Computed properties of Ca3Cd2 (P-3m1)

Ca3Cd2 was derived from Ca3Ag2 (P-3m1) by replacing Ag by Cd.

The geometry is from r2SCAN (our DFT code, 500 eV cutoff) under symmetry constraints. Values from PBEsol (our DFT code), the machine-learned potential PET-MAD-S 1.6 and LDA (Quantum ESPRESSO) follow a separate relaxation.

Computing times, on virtual CPUs of a shared AMD EPYC server
Method | k-points | One run
r2SCAN (our DFT code) | 9×9×6 | 36 s on 1 CPU
PBEsol (our DFT code) | 9×9×6 | 26 s on 1 CPU
LDA (Quantum ESPRESSO) | 9×9×6 | not given
r2SCAN+SOC (our DFT code) | 9×9×6 | 37 s on 2 CPUs
HSE06 (our DFT code) | 5×5×4 | 34 s on 2 CPUs
PET-MAD-S 1.6 | n/a | under 1 s on 1 CPU
One run is the wall time to compute the 5-atom cell from scratch, at fixed geometry with those k-points, plus any analysis of its bands, orbitals and charges, which differs between methods.

data_Ca3Cd2
_symmetry_space_group_name_H-M 'P-3m1'
_symmetry_Int_Tables_number 164
_cell_length_a 5.376
_cell_length_b 5.376
_cell_length_c 6.512
_cell_angle_alpha 90
_cell_angle_beta 90
_cell_angle_gamma 120
loop_
_atom_site_label
_atom_site_fract_x
_atom_site_fract_y
_atom_site_fract_z
Ca1 0 0 0
Ca2 0.3333 0.6667 0.3386
Cd1 0.6667 0.3333 0.1468

Property | r2SCAN | PBEsol | PET-MAD-S 1.6 | LDA
Formation energy (eV/atom) | −0.252 | −0.226 | −0.253 | −0.269
Volume per atom (Å³) | 32.60 | 31.39 | 32.70 | 29.39
Bulk modulus (GPa) | n/a | 28 | 27 | n/a
Shear modulus (GPa) | n/a | 14 | 16 | n/a
Debye temperature from elasticity (K) | n/a | 209 | 223 | n/a
Highest TO phonon at Γ (cm⁻¹) | n/a | 179 | 175 | n/a

It has no band gap in r2SCAN.

At 0 K, PBEsol finds no imaginary vibration at the zone centre.